Crystal record: Cd3ZnTeS3 (Pmm2)

Cd3ZnTeS3 was built from Cd3ZnS4 (Pmm2; itself made from CdS by substitution) by replacing 25% of the S by Te in an ordered pattern.

We optimised the atoms and lattice with plane-wave HSE06 in our DFT code, keeping the symmetry. We then ran the hybrid DD-r2SCANH+SOC (our DFT code) on the result. For comparison we relaxed it with r2SCAN (our DFT code) and the machine-learned potential MACE-MPA-0.

Computing times, on virtual CPUs of a shared AMD EPYC server
Method | k-points | One run
HSE06 (our DFT code) | 4×2×3 | 96 s on 1 CPU
r2SCAN (our DFT code) | 7×3×5 | 71 s on 1 CPU
rSCAN (VASP) | 7×3×5 | not given
TASK (VASP) | 7×3×5 | not given
DD-r2SCANH+SOC (our DFT code) | 4×2×3 | 3.6 min on 4 CPUs
MACE-MPA-0 | n/a | 1.6 s on 1 CPU
One run is the wall time to compute the 8-atom cell from scratch, at fixed geometry with those k-points, plus any analysis of its bands, orbitals and charges, which differs between methods. One run of DD-r2SCANH+SOC (our DFT code) leaves out the run for its permittivity. Semilocal runs correct the energies, forces and stresses of HSE06 (our DFT code) for a coarse k-mesh, and a single run's time leaves them out.

The formation energy's elemental references include the S8 molecule. DD-r2SCANH is a dielectric-dependent global hybrid on r2SCAN, whose share of exact exchange is 1/ε∞. By the cell's electronic permittivity in r2SCAN, 1/ε∞ is 16.4%. The HSE06 k-mesh is coarse, which can put its gap about 0.05 eV off.

Property | Method and value
Band gap (eV) | HSE06 gives 1.62, r2SCAN gives 1.16, DD-r2SCANH+SOC gives 1.96
Formation energy (eV/atom) | HSE06 gives −0.743, r2SCAN gives −0.760, MACE-MPA-0 gives −0.607
Volume per atom (Å³) | HSE06 gives 26.24, r2SCAN gives 26.06, MACE-MPA-0 gives 26.98
Bulk modulus (GPa) | MACE-MPA-0 gives 48
Harmonic-mean electron mass (m_e) | r2SCAN gives 0.138
Shear modulus (GPa) | MACE-MPA-0 gives 16
Debye temperature from elasticity (K) | MACE-MPA-0 gives 204

In HSE06 the gap is direct. The force field Stillinger-Weber disagrees on the Debye temperature from elasticity, giving 297 K.

At 0 K, HSE06 finds no imaginary vibration at the zone centre. Its HSE06 energy of mixing from Cd3ZnS4 and Cd3ZnTe4 in the Pmm2 structure is +24 meV/atom.

Orthorhombic, Pmm2 (No. 25), with a = 4.220 Å, b = 8.328 Å, c = 5.972 Å
Te 1b (0, 1/2, 0.281)
S 1a (0, 0, 0.243), 2h (1/2, 0.252, 0.740)
Zn 1d (1/2, 1/2, 0.544)
Cd 2g (0, 0.242, 0.984), 1c (1/2, 0, 0.484)

Zn has 2 S at 2.38 and 2 Te at 2.63 Å.